Relaxed structures: Hg2Zn3Se4Te

In Hg2Zn3Se4Te, every Zn atom was replaced by Mg, Mn or Cd. Each began in the structure of Hg2Zn3Se4Te, and the atoms and the lattice relaxed within its symmetry.

Hg2Zn3Se4Te (Imm2), relaxed in PBEsol (VASP):
{"group": "Imm2", "cell": {"a": 4.16, "b": 4.182, "c": 29.854}, "sites": [["Hg", "2b", 0, 0.5, 0.609], ["Hg", "2b", 0, 0.5, 0], ["Se", "2a", 0, 0, 0.0543], ["Se", "2a", 0, 0, 0.2522], ["Se", "2a", 0, 0, 0.6635], ["Se", "2a", 0, 0, 0.8414], ["Te", "2a", 0, 0, 0.4384], ["Zn", "2b", 0, 0.5, 0.2077], ["Zn", "2b", 0, 0.5, 0.3866], ["Zn", "2b", 0, 0.5, 0.7968]]}

Hg2Mg3Se4Te (Imm2), relaxed in PBEsol (VASP):
{"group": "Imm2", "cell": {"a": 4.343, "b": 4.354, "c": 30.109}, "sites": [["Hg", "2a", 0, 0, 0.3941], ["Hg", "2a", 0, 0, 0.9963], ["Mg", "2a", 0, 0, 0.204], ["Mg", "2a", 0, 0, 0.6103], ["Mg", "2a", 0, 0, 0.797], ["Se", "2b", 0, 0.5, 0.2501], ["Se", "2b", 0, 0.5, 0.4448], ["Se", "2b", 0, 0.5, 0.6569], ["Se", "2b", 0, 0.5, 0.8427], ["Te", "2b", 0, 0.5, 0.0538]]}

Hg2Mn3Se4Te (Imm2), spin-polarized, relaxed in PBEsol (VASP):
{"group": "Imm2", "cell": {"a": 4.274, "b": 4.292, "c": 29.723}, "sites": [["Hg", "2a", 0, 0, 0.3926], ["Hg", "2a", 0, 0, 0.9983], ["Mn", "2a", 0, 0, 0.2034], ["Mn", "2a", 0, 0, 0.6126], ["Mn", "2a", 0, 0, 0.7948], ["Se", "2b", 0, 0.5, 0.2487], ["Se", "2b", 0, 0.5, 0.4451], ["Se", "2b", 0, 0.5, 0.6573], ["Se", "2b", 0, 0.5, 0.8384], ["Te", "2b", 0, 0.5, 0.0588]]}

Hg2Cd3Se4Te (Imm2), relaxed in r2SCAN (VASP):
{"group": "Imm2", "cell": {"a": 4.425, "b": 4.427, "c": 31.059}, "sites": [["Cd", "2a", 0, 0, 0.2033], ["Cd", "2a", 0, 0, 0.6066], ["Cd", "2a", 0, 0, 0.7994], ["Hg", "2a", 0, 0, 0.3964], ["Hg", "2a", 0, 0, 0.995], ["Se", "2b", 0, 0.5, 0.2512], ["Se", "2b", 0, 0.5, 0.4454], ["Se", "2b", 0, 0.5, 0.6549], ["Se", "2b", 0, 0.5, 0.8471], ["Te", "2b", 0, 0.5, 0.0508]]}

Hg2Cd3Se4Te (Imm2), relaxed in PBEsol (VASP):
{"group": "Imm2", "cell": {"a": 4.387, "b": 4.388, "c": 30.842}, "sites": [["Cd", "2b", 0, 0.5, 0.2031], ["Cd", "2b", 0, 0.5, 0.6065], ["Cd", "2b", 0, 0.5, 0.7993], ["Hg", "2b", 0, 0.5, 0.3964], ["Hg", "2b", 0, 0.5, 0.995], ["Se", "2a", 0, 0, 0.2511], ["Se", "2a", 0, 0, 0.4456], ["Se", "2a", 0, 0, 0.6548], ["Se", "2a", 0, 0, 0.8473], ["Te", "2a", 0, 0, 0.0508]]}

Hg2Cd3Se4Te (Imm2), held on the lattice of Hg2Zn3Se4Te, relaxed in r2SCAN (VASP):
{"group": "Imm2", "cell": {"a": 4.188, "b": 4.208, "c": 30.036}, "sites": [["Cd", "2a", 0, 0, 0.2009], ["Cd", "2a", 0, 0, 0.3933], ["Cd", "2a", 0, 0, 0.7969], ["Hg", "2a", 0, 0, 0.0053], ["Hg", "2a", 0, 0, 0.6038], ["Se", "2b", 0, 0.5, 0.0544], ["Se", "2b", 0, 0.5, 0.2487], ["Se", "2b", 0, 0.5, 0.6528], ["Se", "2b", 0, 0.5, 0.8449], ["Te", "2b", 0, 0.5, 0.4489]]}

Hg2Cd3Se4Te (Imm2), held on the lattice of Hg2Zn3Se4Te, relaxed in PBEsol (VASP):
{"group": "Imm2", "cell": {"a": 4.163, "b": 4.186, "c": 29.813}, "sites": [["Cd", "2b", 0, 0.5, 0.2011], ["Cd", "2b", 0, 0.5, 0.3933], ["Cd", "2b", 0, 0.5, 0.797], ["Hg", "2b", 0, 0.5, 0.0053], ["Hg", "2b", 0, 0.5, 0.6039], ["Se", "2a", 0, 0, 0.0543], ["Se", "2a", 0, 0, 0.2488], ["Se", "2a", 0, 0, 0.6529], ["Se", "2a", 0, 0, 0.8449], ["Te", "2a", 0, 0, 0.4487]]}
